Relaxed structures: K2NaTiOF5

In K2NaTiOF5, every Ti atom was replaced by Ge, Zr, Sn or Hf. Each began in the structure of K2NaTiOF5, and the atoms and the lattice relaxed within its symmetry.

K2NaTiOF5 (I4mm), relaxed in HSE06 (VASP):
{"group": "I4mm", "cell": {"a": 5.912, "c": 8.429}, "sites": [["F", "2a", 0, 0, 0.5166], ["F", "8c", 0.2298, 0.2298, 0.741], ["K", "4b", 0, 0.5, 0.0054], ["Na", "2a", 0, 0, 0.2478], ["O", "2a", 0, 0, 0.9668], ["Ti", "2a", 0, 0, 0.7668]]}

K2NaGeOF5 (I4mm), relaxed in PBEsol (VASP):
{"group": "I4mm", "cell": {"a": 5.811, "c": 8.308}, "sites": [["F", "2a", 0, 0, 0.5372], ["F", "8c", 0.228, 0.228, 0.7394], ["Ge", "2a", 0, 0, 0.7657], ["K", "4b", 0, 0.5, 0.0017], ["Na", "2a", 0, 0, 0.2371], ["O", "2a", 0, 0, 0.9718]]}

K2NaGeOF5 (I4mm), relaxed in r2SCAN (VASP):
{"group": "I4mm", "cell": {"a": 5.776, "c": 8.25}, "sites": [["F", "2a", 0, 0, 0.5362], ["F", "8c", 0.2281, 0.2281, 0.7396], ["Ge", "2a", 0, 0, 0.7657], ["K", "4b", 0, 0.5, 0.0005], ["Na", "2a", 0, 0, 0.2389], ["O", "2a", 0, 0, 0.9727]]}

K2NaZrOF5 (I4mm), unstable to distortion according to a learned potential, relaxed in PBEsol (VASP):
{"group": "I4mm", "cell": {"a": 6.039, "c": 8.703}, "sites": [["F", "2a", 0, 0, 0.5107], ["F", "8c", 0.2388, 0.2388, 0.7372], ["K", "4b", 0, 0.5, 0.0129], ["Na", "2a", 0, 0, 0.2438], ["O", "2a", 0, 0, 0.9787], ["Zr", "2a", 0, 0, 0.7647]]}

K2NaZrOF5 (I4mm), unstable to distortion according to a learned potential, relaxed in r2SCAN (VASP):
{"group": "I4mm", "cell": {"a": 6.02, "c": 8.664}, "sites": [["F", "2a", 0, 0, 0.5093], ["F", "8c", 0.2403, 0.2403, 0.7381], ["K", "4b", 0, 0.5, 0.0106], ["Na", "2a", 0, 0, 0.2446], ["O", "2a", 0, 0, 0.9798], ["Zr", "2a", 0, 0, 0.7653]]}

K2NaSnOF5 (I4mm), unstable to distortion according to a learned potential, relaxed in PBEsol (VASP):
{"group": "I4mm", "cell": {"a": 6.01, "c": 8.672}, "sites": [["F", "2a", 0, 0, 0.5275], ["F", "8c", 0.2384, 0.2384, 0.7345], ["K", "4b", 0, 0.5, 0.0112], ["Na", "2a", 0, 0, 0.2384], ["O", "2a", 0, 0, 0.9825], ["Sn", "2a", 0, 0, 0.7639]]}

K2NaSnOF5 (I4mm), unstable to distortion according to a learned potential, relaxed in r2SCAN (VASP):
{"group": "I4mm", "cell": {"a": 5.974, "c": 8.621}, "sites": [["F", "2a", 0, 0, 0.5267], ["F", "8c", 0.239, 0.239, 0.7358], ["K", "4b", 0, 0.5, 0.0082], ["Na", "2a", 0, 0, 0.2388], ["O", "2a", 0, 0, 0.9835], ["Sn", "2a", 0, 0, 0.7639]]}

K2NaHfOF5 (I4mm), unstable to distortion according to a learned potential, relaxed in PBEsol (VASP):
{"group": "I4mm", "cell": {"a": 6.0, "c": 8.688}, "sites": [["F", "2a", 0, 0, 0.5134], ["F", "8c", 0.2369, 0.2369, 0.738], ["Hf", "2a", 0, 0, 0.7644], ["K", "4b", 0, 0.5, 0.0108], ["Na", "2a", 0, 0, 0.2421], ["O", "2a", 0, 0, 0.979]]}

K2NaHfOF5 (I4mm), unstable to distortion according to a learned potential, relaxed in r2SCAN (VASP):
{"group": "I4mm", "cell": {"a": 5.976, "c": 8.644}, "sites": [["F", "2a", 0, 0, 0.5123], ["F", "8c", 0.2382, 0.2382, 0.7389], ["Hf", "2a", 0, 0, 0.7649], ["K", "4b", 0, 0.5, 0.0089], ["Na", "2a", 0, 0, 0.2422], ["O", "2a", 0, 0, 0.9797]]}
